Relaxed structures: IrNi3CuAl5

One point defect at a time was put into IrNi3CuAl5: Ni vacancy (next to 8 Al); Al-on-Ni antisite (next to 8 Al). The perfect cell has 40 atoms. Its lattice was held, and the atoms relaxed.

IrNi3CuAl5 (P4mm), relaxed in PBEsol:
{"group": "P4mm", "cell": {"a": 2.91, "c": 14.527}, "sites": [["Al", "1a", 0, 0, 0.1102], ["Al", "1a", 0, 0, 0.3026], ["Al", "1a", 0, 0, 0.4957], ["Al", "1a", 0, 0, 0.6887], ["Al", "1a", 0, 0, 0.9025], ["Cu", "1b", 0.5, 0.5, 0.0072], ["Ir", "1b", 0.5, 0.5, 0.7971], ["Ni", "1b", 0.5, 0.5, 0.2045], ["Ni", "1b", 0.5, 0.5, 0.3984], ["Ni", "1b", 0.5, 0.5, 0.5929]]}

IrNi3CuAl5 (P4mm), relaxed in r2SCAN+rVV10:
{"group": "P4mm", "cell": {"a": 2.907, "c": 14.493}, "sites": [["Al", "1b", 0.5, 0.5, 0.1101], ["Al", "1b", 0.5, 0.5, 0.3026], ["Al", "1b", 0.5, 0.5, 0.4957], ["Al", "1b", 0.5, 0.5, 0.6887], ["Al", "1b", 0.5, 0.5, 0.9025], ["Cu", "1a", 0, 0, 0.0072], ["Ir", "1a", 0, 0, 0.7971], ["Ni", "1a", 0, 0, 0.2046], ["Ni", "1a", 0, 0, 0.3986], ["Ni", "1a", 0, 0, 0.5928]]}

A neutral Ni vacancy (next to 8 Al) in IrNi3CuAl5 (P4mm), 40-atom cell, relaxed in r2SCAN:
{"group": "I4mm", "cell": {"a": 5.825, "c": 29.065}, "sites": [["Al", "8c", 0.2439, 0.2439, 0.3475], ["Al", "8c", 0.2444, 0.2444, 0.2531], ["Al", "8c", 0.2479, 0.2479, 0.9443], ["Al", "8c", 0.2486, 0.2486, 0.6562], ["Al", "8c", 0.2497, 0.2497, 0.5491], ["Cu", "2a", 0, 0, 0.4952], ["Cu", "2a", 0, 0, 0.9972], ["Cu", "4b", 0, 0.5, 0.4961], ["Ir", "2a", 0, 0, 0.1018], ["Ir", "2a", 0, 0, 0.6016], ["Ir", "4b", 0, 0.5, 0.1022], ["Ni", "2a", 0, 0, 0.2015], ["Ni", "2a", 0, 0, 0.3998], ["Ni", "2a", 0, 0, 0.7051], ["Ni", "2a", 0, 0, 0.8006], ["Ni", "2a", 0, 0, 0.8961], ["Ni", "4b", 0, 0.5, 0.2049], ["Ni", "4b", 0, 0.5, 0.3005], ["Ni", "4b", 0, 0.5, 0.3962]]}

A neutral Ni vacancy (next to 8 Al) in IrNi3CuAl5 (P4mm), 40-atom cell, relaxed in PBEsol:
{"group": "I4mm", "cell": {"a": 5.82, "c": 29.054}, "sites": [["Al", "8c", 0.2435, 0.2435, 0.3475], ["Al", "8c", 0.2441, 0.2441, 0.2532], ["Al", "8c", 0.2477, 0.2477, 0.9443], ["Al", "8c", 0.2484, 0.2484, 0.6562], ["Al", "8c", 0.2497, 0.2497, 0.549], ["Cu", "2a", 0, 0, 0.4952], ["Cu", "2a", 0, 0, 0.9973], ["Cu", "4b", 0, 0.5, 0.4961], ["Ir", "2a", 0, 0, 0.1018], ["Ir", "2a", 0, 0, 0.6015], ["Ir", "4b", 0, 0.5, 0.1022], ["Ni", "2a", 0, 0, 0.2014], ["Ni", "2a", 0, 0, 0.3999], ["Ni", "2a", 0, 0, 0.7053], ["Ni", "2a", 0, 0, 0.8007], ["Ni", "2a", 0, 0, 0.8959], ["Ni", "4b", 0, 0.5, 0.2049], ["Ni", "4b", 0, 0.5, 0.3006], ["Ni", "4b", 0, 0.5, 0.3962]]}

A neutral Ni vacancy (next to 8 Al) in IrNi3CuAl5 (P4mm), 40-atom cell, relaxed in r2SCAN+rVV10:
{"group": "I4mm", "cell": {"a": 5.814, "c": 28.986}, "sites": [["Al", "8c", 0.2437, 0.2437, 0.3475], ["Al", "8c", 0.2442, 0.2442, 0.2531], ["Al", "8c", 0.2479, 0.2479, 0.9444], ["Al", "8c", 0.2486, 0.2486, 0.6562], ["Al", "8c", 0.2498, 0.2498, 0.5489], ["Cu", "2a", 0, 0, 0.4953], ["Cu", "2a", 0, 0, 0.9972], ["Cu", "4b", 0, 0.5, 0.4962], ["Ir", "2a", 0, 0, 0.1018], ["Ir", "2a", 0, 0, 0.6016], ["Ir", "4b", 0, 0.5, 0.1022], ["Ni", "2a", 0, 0, 0.2014], ["Ni", "2a", 0, 0, 0.3999], ["Ni", "2a", 0, 0, 0.7051], ["Ni", "2a", 0, 0, 0.8006], ["Ni", "2a", 0, 0, 0.896], ["Ni", "4b", 0, 0.5, 0.2049], ["Ni", "4b", 0, 0.5, 0.3005], ["Ni", "4b", 0, 0.5, 0.3962]]}

A neutral Al-on-Ni antisite (next to 8 Al) in IrNi3CuAl5 (P4mm), 40-atom cell, relaxed in r2SCAN:
{"group": "I4mm", "cell": {"a": 5.825, "c": 29.065}, "sites": [["Al", "2a", 0, 0, 0.3006], ["Al", "8c", 0.2396, 0.2396, 0.8509], ["Al", "8c", 0.2396, 0.2396, 0.7502], ["Al", "8c", 0.2471, 0.2471, 0.4457], ["Al", "8c", 0.2481, 0.2481, 0.1548], ["Al", "8c", 0.2497, 0.2497, 0.0486], ["Cu", "2a", 0, 0, 0.4974], ["Cu", "2a", 0, 0, 0.9962], ["Cu", "4b", 0, 0.5, 0.4966], ["Ir", "2a", 0, 0, 0.1011], ["Ir", "2a", 0, 0, 0.6009], ["Ir", "4b", 0, 0.5, 0.1012], ["Ni", "2a", 0, 0, 0.2063], ["Ni", "2a", 0, 0, 0.3946], ["Ni", "2a", 0, 0, 0.6999], ["Ni", "2a", 0, 0, 0.801], ["Ni", "2a", 0, 0, 0.9013], ["Ni", "4b", 0, 0.5, 0.2025], ["Ni", "4b", 0, 0.5, 0.3009], ["Ni", "4b", 0, 0.5, 0.3986]]}

A neutral Al-on-Ni antisite (next to 8 Al) in IrNi3CuAl5 (P4mm), 40-atom cell, relaxed in PBEsol:
{"group": "I4mm", "cell": {"a": 5.82, "c": 29.054}, "sites": [["Al", "2a", 0, 0, 0.3006], ["Al", "8c", 0.2394, 0.2394, 0.8509], ["Al", "8c", 0.2394, 0.2394, 0.7501], ["Al", "8c", 0.2469, 0.2469, 0.4458], ["Al", "8c", 0.2479, 0.2479, 0.1548], ["Al", "8c", 0.2496, 0.2496, 0.0486], ["Cu", "2a", 0, 0, 0.4975], ["Cu", "2a", 0, 0, 0.9962], ["Cu", "4b", 0, 0.5, 0.4966], ["Ir", "2a", 0, 0, 0.101], ["Ir", "2a", 0, 0, 0.6009], ["Ir", "4b", 0, 0.5, 0.1011], ["Ni", "2a", 0, 0, 0.2064], ["Ni", "2a", 0, 0, 0.3945], ["Ni", "2a", 0, 0, 0.6997], ["Ni", "2a", 0, 0, 0.801], ["Ni", "2a", 0, 0, 0.9016], ["Ni", "4b", 0, 0.5, 0.2025], ["Ni", "4b", 0, 0.5, 0.301], ["Ni", "4b", 0, 0.5, 0.3987]]}

A neutral Al-on-Ni antisite (next to 8 Al) in IrNi3CuAl5 (P4mm), 40-atom cell, relaxed in r2SCAN+rVV10:
{"group": "I4mm", "cell": {"a": 5.814, "c": 28.986}, "sites": [["Al", "2a", 0, 0, 0.3006], ["Al", "8c", 0.2397, 0.2397, 0.8509], ["Al", "8c", 0.2397, 0.2397, 0.7502], ["Al", "8c", 0.2472, 0.2472, 0.4458], ["Al", "8c", 0.2481, 0.2481, 0.1548], ["Al", "8c", 0.2497, 0.2497, 0.0485], ["Cu", "2a", 0, 0, 0.4974], ["Cu", "2a", 0, 0, 0.9963], ["Cu", "4b", 0, 0.5, 0.4967], ["Ir", "2a", 0, 0, 0.1011], ["Ir", "2a", 0, 0, 0.6009], ["Ir", "4b", 0, 0.5, 0.1011], ["Ni", "2a", 0, 0, 0.2062], ["Ni", "2a", 0, 0, 0.3947], ["Ni", "2a", 0, 0, 0.6999], ["Ni", "2a", 0, 0, 0.801], ["Ni", "2a", 0, 0, 0.9013], ["Ni", "4b", 0, 0.5, 0.2025], ["Ni", "4b", 0, 0.5, 0.3009], ["Ni", "4b", 0, 0.5, 0.3986]]}
